Crystal record: ZrTa2Pd3Zn6 (Imm2)

ZrTa2Pd3Zn6 was built from TiPdZn2 (F-43m) by replacing 33.3% of the Ti by Zr in an ordered pattern, then replacing Ti by Ta.

Method
We optimised the atoms and lattice with plane-wave r2SCAN in our DFT code, keeping the symmetry. For comparison we relaxed it with the hybrid HSE06 (our DFT code), PBEsol (our DFT code) and the machine-learned potential PET-MAD-S 1.6.

Computing times, on virtual CPUs of a shared AMD EPYC server
Method | k-points | One run
r2SCAN (our DFT code) | 7×7×7 | 3.4 min on 1 CPU
PBEsol (our DFT code) | 7×7×7 | 2.2 min on 1 CPU
TM (VASP) | 7×7×7 | not given
r2SCAN+rVV10 (our DFT code) | 7×7×7 | 2.2 min on 2 CPUs
HSE06 (our DFT code) | 7×7×7 | 96 s on 12 CPUs
HISS (our DFT code) | 7×7×7 | 95 s on 12 CPUs
PET-MAD-S 1.6 | n/a | 1 s on 1 CPU
One run is the wall time to compute the 12-atom cell from scratch, at fixed geometry with those k-points, plus any analysis of its bands, orbitals and charges, which differs between methods.

HSE06 tends to make a metal's bands too wide and its moments too large, so a GGA is often nearer to measurement. The density of states is a broadened average over interpolated bands, and can be 20% or more from the value at the Fermi level itself.

Properties
Property | r2SCAN | HSE06 | PBEsol | PET-MAD-S 1.6
Formation energy (eV/atom) | −0.258 | −0.309 | −0.258 | −0.249
Volume per atom (Å³) | 15.35 | 15.53 | 15.10 | 15.32
Bulk modulus (GPa) | n/a | n/a | 159 | 145
Density of states within 0.4 eV of E_F (states/eV per atom) | 0.30 | 0.25 | 0.32 | n/a
Highest phonon at Γ (cm⁻¹) | 224 | n/a | 227 | 226

It has no band gap in r2SCAN. It has none in HSE06 or HISS either.

Stability
At 0 K, r2SCAN finds no imaginary vibration at the zone centre.

Structure
Orthorhombic, Imm2 (No. 44), with a = 4.435 Å, b = 13.301 Å, c = 6.247 Å
Zr 2a (0, 0, 0.000)
Ta 4d (0, 0.3330, 0.000)
Zn 4d (0, 0.3378, 0.498), 2a (0, 0, 0.502), 4d (0, 0.1710, 0.257), 2b (0, 1/2, 0.237)
Pd 2b (1/2, 0, 0.267), 4d (0, 0.1723, 0.742)